Computed properties of CoNiSn8 (C222)

This crystal was derived from CoAuSn8 (C2; itself made from AuSn4 by substitution) by replacing Au by Ni.

Method
Structure relaxed by PBEsol in the program VASP. Relaxed separately: the machine-learned potential SevenNet-l3i5.

Computing times, on virtual CPUs of a shared server
Method | k-points | One run
PBEsol (VASP) | 6×6×5 | 1.9 min on 4 CPUs
SevenNet-l3i5 | n/a | under 1 s on 1 CPU
One run is the wall time to compute the 10-atom cell from scratch, at fixed geometry with those k-points, plus any analysis of its bands, orbitals and charges, which differs between methods.

The density of states is a broadened average over interpolated bands, and can be 20% or more from the value at the Fermi level itself. The properties listed below are for a state with no moment on Co or Ni.

Properties
Property | PBEsol | SevenNet-l3i5
Formation energy (eV/atom) | −0.141 | −0.087
Volume per atom (Å³) | 21.92 | 22.98
Bulk modulus (GPa) | n/a | 59
Density of states at E_F (states/eV per atom) | 0.44 | n/a
Highest phonon at Γ (cm⁻¹) | n/a | 151

It has no band gap in PBEsol, and the states at the Fermi level are mainly Sn p and Co d.

Stability
At 0 K, local-orbital PBE in the program SIESTA finds no imaginary vibration at the zone centre.

Structure
data_CoNiSn8
_symmetry_space_group_name_H-M 'C222'
_symmetry_Int_Tables_number 21
_cell_length_a 6.242
_cell_length_b 11.488
_cell_length_c 6.112
_cell_angle_alpha 90
_cell_angle_beta 90
_cell_angle_gamma 90
loop_
_atom_site_label
_atom_site_fract_x
_atom_site_fract_y
_atom_site_fract_z
Co1 0 0.5 0.5
Sn1 0.3222 0.1253 0.1829
Sn2 0.1829 0.124 0.6799
Ni1 0 0 0